Relaxed structures: Sc4TiO4Se4

Films of Sc4TiO4Se4 with (100) faces were cut to different thicknesses. Each has the bulk's composition, and bare surfaces. Indices refer to the conventional cell of the ordered crystal (C2/m). The in-plane lattice was held at the bulk's, and all atoms relaxed.

The (100) surface of Sc4TiO4Se4 (C2/m), 6.6 Å film, relaxed in r2SCAN:
13
Lattice="9.2456 0 0 0 3.5188 0 0 0 18.7495" pbc="T T F"
O 5.871 0 6.733
Sc 4.983 1.759 6.788
Se 2.81 0 7.54
Se 8.516 1.759 7.894
O 5.272 1.759 8.753
Sc 6.577 0 8.859
Ti 3.436 1.759 9.375
Sc 0.295 0 9.89
O 1.6 1.759 9.996
Se 7.601 1.759 10.855
Se 4.062 0 11.21
O 1 0 12.017
Sc 1.888 1.759 11.961

The (100) surface of Sc4TiO4Se4 (C2/m), 6.6 Å film, relaxed in PBEsol:
13
Lattice="9.1516 0 0 0 3.4793 0 0 0 18.7495" pbc="T T F"
O 5.811 0 6.734
Sc 4.899 1.74 6.795
Se 2.758 0 7.545
Se 8.448 1.74 7.926
O 5.226 1.74 8.749
Sc 6.494 0 8.846
Ti 3.401 1.74 9.375
Sc 0.307 0 9.904
O 1.576 1.74 10
Se 7.506 1.74 10.824
Se 4.044 0 11.205
O 0.991 0 12.016
Sc 1.903 1.74 11.955

The (100) surface of Sc4TiO4Se4 (C2/m), 19.7 Å film, relaxed in r2SCAN:
39
Lattice="9.2456 0 0 0 3.5188 0 0 0 31.8626" pbc="T T F"
O 5.864 0 6.674
Sc 4.947 1.759 6.767
Se 2.84 0 7.593
Se 8.62 1.759 7.761
Sc 6.657 0 8.7
O 5.387 1.759 8.675
Ti 3.535 1.759 9.491
Sc 0.515 0 9.692
O 1.752 1.759 10.023
Se 7.67 1.759 10.855
Se 4.234 0 11.139
O 0.93 0 11.756
Sc 1.857 1.759 12.26
Sc 8.478 0 12.999
O 0.181 1.759 13.497
Se 6.128 1.759 14.208
Se 2.701 0 14.397
O 8.659 0 15.208
Sc 0.536 1.759 15.544
Ti 6.872 0 15.931
Sc 3.962 1.759 16.318
O 5.084 0 16.654
Se 1.796 0 17.465
Se 7.616 1.759 17.655
O 4.316 1.759 18.365
Sc 5.265 0 18.863
Sc 2.641 1.759 19.602
O 3.568 0 20.107
Se 0.263 0 20.724
Se 6.073 1.759 21.007
O 2.746 1.759 21.84
Sc 3.983 0 22.171
Ti 0.963 1.759 22.372
Sc 7.086 0 23.163
O 8.356 1.759 23.187
Se 5.123 1.759 24.102
Se 1.657 0 24.27
Sc 8.796 1.759 25.096
O 7.879 0 25.188

The (100) surface of Sc4TiO4Se4 (C2/m), 19.7 Å film, relaxed in PBEsol:
39
Lattice="9.1516 0 0 0 3.4793 0 0 0 31.8626" pbc="T T F"
O 5.791 0 6.744
Sc 4.861 1.74 6.845
Se 2.783 0 7.679
Se 8.538 1.74 7.797
O 5.328 1.74 8.745
Sc 6.57 0 8.771
Ti 3.503 1.74 9.566
Sc 0.513 0 9.737
O 1.716 1.74 10.075
Se 7.579 1.74 10.87
Se 4.196 0 11.241
O 0.904 0 11.789
Sc 1.846 1.74 12.283
Sc 8.37 0 13.033
O 0.175 1.74 13.519
Se 6.059 1.74 14.188
Se 2.677 0 14.415
O 8.579 0 15.221
Sc 0.54 1.74 15.553
Ti 6.802 0 15.931
Sc 3.912 1.74 16.309
O 5.025 0 16.642
Se 1.775 0 17.448
Se 7.545 1.74 17.675
O 4.277 1.74 18.344
Sc 5.234 0 18.83
Sc 2.606 1.74 19.579
O 3.548 0 20.074
Se 0.256 0 20.621
Se 6.025 1.74 20.993
O 2.736 1.74 21.787
Sc 3.939 0 22.125
Ti 0.949 1.74 22.297
Sc 7.033 0 23.092
O 8.276 1.74 23.117
Se 5.065 1.74 24.066
Se 1.669 0 24.184
Sc 8.742 1.74 25.018
O 7.813 0 25.118
